Relaxed structures: NiCu2

In NiCu2, every Ni atom was replaced by Co, Ru or Pt. Each began in the structure of NiCu2, and the atoms and the lattice relaxed within its symmetry.

NiCu2 (P-3m1), relaxed in r2SCAN (VASP):
{"group": "P-3m1", "cell": {"a": 2.497, "c": 6.144}, "sites": [["Cu", "2d", "1/3", "2/3", 0.3305], ["Ni", "1a", 0, 0, 0]]}

NiCu2 (P-3m1), relaxed in PBEsol (GPAW):
{"group": "P-3m1", "cell": {"a": 2.492, "c": 6.133}, "sites": [["Cu", "2d", "1/3", "2/3", 0.3306], ["Ni", "1a", 0, 0, 0]]}

NiCu2 (P-3m1), relaxed in LAK (VASP):
{"group": "P-3m1", "cell": {"a": 2.541, "c": 6.267}, "sites": [["Cu", "2d", "1/3", "2/3", 0.3305], ["Ni", "1a", 0, 0, 0]]}

NiCu2 (P-3m1), relaxed in mBEEF (VASP):
{"group": "P-3m1", "cell": {"a": 2.498, "c": 6.091}, "sites": [["Cu", "2d", "1/3", "2/3", 0.3293], ["Ni", "1a", 0, 0, 0]]}

NiCu2 (P-3m1), relaxed in BLYP (SIESTA):
{"group": "P-3m1", "cell": {"a": 2.562, "c": 6.313}, "sites": [["Cu", "2d", "1/3", "2/3", 0.3303], ["Ni", "1a", 0, 0, 0]]}

CoCu2 (P-3m1), spin-polarized, relaxed in r2SCAN (VASP):
{"group": "P-3m1", "cell": {"a": 2.491, "c": 6.307}, "sites": [["Co", "1a", 0, 0, 0], ["Cu", "2d", "1/3", "2/3", 0.3333]]}

CoCu2 (P-3m1), spin-polarized, relaxed in LAK (VASP):
{"group": "P-3m1", "cell": {"a": 2.536, "c": 6.452}, "sites": [["Co", "1a", 0, 0, 0], ["Cu", "2d", "1/3", "2/3", 0.3338]]}

CoCu2 (P-3m1), spin-polarized, relaxed in mBEEF (VASP):
{"group": "P-3m1", "cell": {"a": 2.495, "c": 6.285}, "sites": [["Co", "1a", 0, 0, 0], ["Cu", "2d", "1/3", "2/3", 0.3331]]}

CoCu2 (P-3m1), spin-polarized, relaxed in BLYP (SIESTA):
{"group": "P-3m1", "cell": {"a": 2.548, "c": 6.446}, "sites": [["Co", "1a", 0, 0, 0], ["Cu", "2d", "1/3", "2/3", 0.3325]]}

RuCu2 (P-3m1), relaxed in r2SCAN (VASP):
{"group": "P-3m1", "cell": {"a": 2.601, "c": 6.363}, "sites": [["Cu", "2d", "1/3", "2/3", 0.3404], ["Ru", "1a", 0, 0, 0]]}

RuCu2 (P-3m1), relaxed in PBEsol (GPAW):
{"group": "P-3m1", "cell": {"a": 2.59, "c": 6.333}, "sites": [["Cu", "2d", "1/3", "2/3", 0.3395], ["Ru", "1a", 0, 0, 0]]}

RuCu2 (P-3m1), relaxed in LAK (VASP):
{"group": "P-3m1", "cell": {"a": 2.638, "c": 6.5}, "sites": [["Cu", "2d", "1/3", "2/3", 0.3393], ["Ru", "1a", 0, 0, 0]]}

RuCu2 (P-3m1), relaxed in mBEEF (VASP):
{"group": "P-3m1", "cell": {"a": 2.582, "c": 6.339}, "sites": [["Cu", "2d", "1/3", "2/3", 0.3408], ["Ru", "1a", 0, 0, 0]]}

RuCu2 (P-3m1), relaxed in BLYP (SIESTA):
{"group": "P-3m1", "cell": {"a": 2.657, "c": 6.579}, "sites": [["Cu", "2d", "1/3", "2/3", 0.3412], ["Ru", "1a", 0, 0, 0]]}

PtCu2 (P-3m1), relaxed in r2SCAN (VASP):
{"group": "P-3m1", "cell": {"a": 2.676, "c": 6.311}, "sites": [["Cu", "2d", "1/3", "2/3", 0.3447], ["Pt", "1a", 0, 0, 0]]}

PtCu2 (P-3m1), relaxed in LAK (VASP):
{"group": "P-3m1", "cell": {"a": 2.717, "c": 6.413}, "sites": [["Cu", "2d", "1/3", "2/3", 0.3447], ["Pt", "1a", 0, 0, 0]]}

PtCu2 (P-3m1), relaxed in mBEEF (VASP):
{"group": "P-3m1", "cell": {"a": 2.645, "c": 6.291}, "sites": [["Cu", "2d", "1/3", "2/3", 0.3436], ["Pt", "1a", 0, 0, 0]]}

PtCu2 (P-3m1), relaxed in BLYP (SIESTA):
{"group": "P-3m1", "cell": {"a": 2.744, "c": 6.49}, "sites": [["Cu", "2d", "1/3", "2/3", 0.3457], ["Pt", "1a", 0, 0, 0]]}

RuCu2 (P-3m1), held on the lattice of NiCu2, relaxed in r2SCAN (VASP):
{"group": "P-3m1", "cell": {"a": 2.497, "c": 6.144}, "sites": [["Cu", "2d", "1/3", "2/3", 0.3423], ["Ru", "1a", 0, 0, 0]]}

RuCu2 (P-3m1), held on the lattice of NiCu2, relaxed in PBEsol (GPAW):
{"group": "P-3m1", "cell": {"a": 2.492, "c": 6.133}, "sites": [["Cu", "2d", "1/3", "2/3", 0.3415], ["Ru", "1a", 0, 0, 0]]}

RuCu2 (P-3m1), held on the lattice of NiCu2, relaxed in LAK (VASP):
{"group": "P-3m1", "cell": {"a": 2.541, "c": 6.267}, "sites": [["Cu", "2d", "1/3", "2/3", 0.3416], ["Ru", "1a", 0, 0, 0]]}

RuCu2 (P-3m1), held on the lattice of NiCu2, relaxed in mBEEF (VASP):
{"group": "P-3m1", "cell": {"a": 2.498, "c": 6.091}, "sites": [["Cu", "2d", "1/3", "2/3", 0.342], ["Ru", "1a", 0, 0, 0]]}

RuCu2 (P-3m1), held on the lattice of NiCu2, relaxed in BLYP (SIESTA):
{"group": "P-3m1", "cell": {"a": 2.562, "c": 6.313}, "sites": [["Cu", "2d", "1/3", "2/3", 0.3426], ["Ru", "1a", 0, 0, 0]]}
